Computed properties of Ni4CuSn5 (P4/m)

This crystal was built from Ni4CuAl5 (P4/m; itself made from NiAl by substitution) by replacing Al by Sn.

r2SCAN: meta-GGA DFT (VASP), gave the structure
PBEsol: plane-wave DFT (VASP), relaxed for itself
SevenNet-0: machine-learned potential, relaxed for itself
TPSS: meta-GGA DFT (VASP), relaxed for itself

Computing times, on virtual CPUs of a shared Intel Xeon server
Method | k-points | One run
r2SCAN (VASP) | 5×5×10 | not given
r2SCAN (GPAW) | 5×5×10 | 4.5 min on 8 CPUs
PBEsol (VASP) | 5×5×10 | not given
TPSS (VASP) | 5×5×10 | not given
SevenNet-0 | n/a | under 1 s on 1 CPU
One run is the wall time to compute the 10-atom cell from scratch, at fixed geometry with those k-points, plus any analysis of its bands, orbitals and charges, which differs between methods.

A machine-learned potential finds that this structure, once disturbed, distorts and gains at least 140 meV per atom. The properties listed below are for a state with no moment on Ni. The density of states is a broadened average over interpolated bands, and can be 20% or more from the value at the Fermi level itself.

The crystal is tetragonal (P4/m). Its primitive cell in fractional coordinates:
a, b, c = 7.227, 7.227, 3.167 Å; α, β, γ = 90°, 90°, 90°
Sn 0.5 0.5 0.5
Sn 0.3129 0.907 0.5
Sn 0.093 0.3129 0.5
Sn 0.907 0.6871 0.5
Sn 0.6871 0.093 0.5
Ni 0.7702 0.3886 0
Ni 0.6114 0.7702 0
Ni 0.3886 0.2298 0
Ni 0.2298 0.6114 0
Cu 0 0 0

Property | r2SCAN | PBEsol | SevenNet-0 | TPSS
Formation energy (eV/atom) | 0.159 | 0.015 | 0.032 | 0.001
Volume per atom (Å³) | 16.54 | 16.29 | 16.99 | 16.48
Density of states at E_F (states/eV per atom) | 0.50 | 0.55 | n/a | 0.56

It has no band gap in r2SCAN. Local-orbital vdW-DF in the program SIESTA disagrees on the volume per atom, giving 18.70 Å³.

At 0 K, SevenNet-0 finds it unstable, with imaginary vibration at the zone centre (down to 67i cm⁻¹). In r2SCAN it is unstable against its elements.